Computed properties of La2NCl (R-3m)

La2NCl was built from La2CCl (R-3m) by replacing C by N.

We optimised the atoms and lattice with plane-wave r2SCAN in our DFT code, keeping the symmetry. For comparison we relaxed it with the hybrid HSE06 (our DFT code).

Computing times, on virtual CPUs of a shared AMD EPYC server
Method | k-points | One run
r2SCAN (our DFT code) | 12×12×12 | 73 s on 1 CPU
LAK (VASP) | 12×12×12 | not given
HSE03+SOC (our DFT code) | 10×10×10 | 87 s on 16 CPUs
HSE06 (our DFT code) | 10×10×10 | 30 s on 8 CPUs
One run is the wall time to compute the 4-atom cell from scratch, at fixed geometry with those k-points, plus any analysis of its bands, orbitals and charges, which differs between methods.

The plasma energy is the unscreened one, from the bands' slopes on the Fermi surface, which was sampled on a fine grid of its own, and not on the k-mesh. It is not the plasmon's energy, which is shifted by transitions between bands. Among metals that have been measured, Drude fits to optical data mostly come within 10% of such values for simple and noble metals. They are up to about 40% lower for transition metals and their compounds, and lower still for strongly correlated ones. The mean over directions is a root mean square, and can be far from the value in any one direction: here the values in the basal plane and along c differ by a factor of up to 3.6. The resistivity is only the part that phonons cause in a perfect, ordered crystal, by the Boltzmann equation with harmonic phonons and no thermal expansion. In tests, half of 74 compounds measured 1.1 to 2 times r2SCAN's value, or 1.2 to 2.1 times PBEsol's, in part from their defects. A quarter measured more, carbides often several times as much, and a few about a third less than was computed. The mean over directions is the inverse of the mean conductivity, and is near a polycrystal's value. HSE06 tends to make a metal's bands too wide and its moments too large, so a GGA is often nearer to measurement.

Property | Method and value
Formation energy (eV/atom) | r2SCAN gives −1.858, HSE06 gives −1.702
Volume per atom (Å³) | r2SCAN gives 22.03, HSE06 gives 21.82
Resistivity from phonons at 300 K (mean over directions), in μΩ cm | r2SCAN gives 38.1
Drude plasma energy (mean over directions), in eV | r2SCAN gives 2.55

It has no band gap in r2SCAN, and the states at the Fermi level are mainly La d. It has none in HSE03+SOC or HSE06 either. PBEsol in our DFT code disagrees on the resistivity from phonons at 300 K (mean over directions), giving 22.0 μΩ cm.

At 0 K, r2SCAN finds no imaginary vibration in a supercell of 256 atoms.

data_La2NCl
_symmetry_space_group_name_H-M 'R-3m'
_symmetry_Int_Tables_number 166
_cell_length_a 3.772
_cell_length_b 3.772
_cell_length_c 21.464
_cell_angle_alpha 90
_cell_angle_beta 90
_cell_angle_gamma 120
loop_
_atom_site_label
_atom_site_fract_x
_atom_site_fract_y
_atom_site_fract_z
N1 0 0 0
Cl1 0 0 0.5
La1 0 0 0.2703